Relaxed structures: Fe3CoPtNi

In Fe3CoPtNi, a fraction x of the Pt atoms was replaced by Pd. Every composition used one cell of 12 atoms with 2 of these sites, and the atoms and the lattice relaxed.

Fe3CoPtNi (Amm2), spin-polarized, relaxed in PBEsol (VASP):
{"group": "Amm2", "cell": {"a": 3.577, "b": 3.627, "c": 10.785}, "sites": [["Co", "2b", 0.5, 0, 0.1621], ["Fe", "2a", 0, 0, 0.0068], ["Fe", "2a", 0, 0, 0.3322], ["Fe", "2a", 0, 0, 0.6613], ["Ni", "2b", 0.5, 0, 0.5034], ["Pt", "2b", 0.5, 0, 0.8342]]}

Fe3CoPdNi (Pm), spin-polarized, relaxed in PBEsol (VASP):
{"group": "Pm", "cell": {"a": 3.633, "b": 3.561, "c": 5.675, "beta": 108.66}, "sites": [["Co", "1b", 0.1625, 0.5, 0.325], ["Fe", "1a", 0.007, 0, 0.0142], ["Fe", "1a", 0.3318, 0, 0.6635], ["Fe", "1a", 0.6612, 0, 0.3222], ["Ni", "1b", 0.503, 0.5, 0.006], ["Pd", "1b", 0.8346, 0.5, 0.669]]}
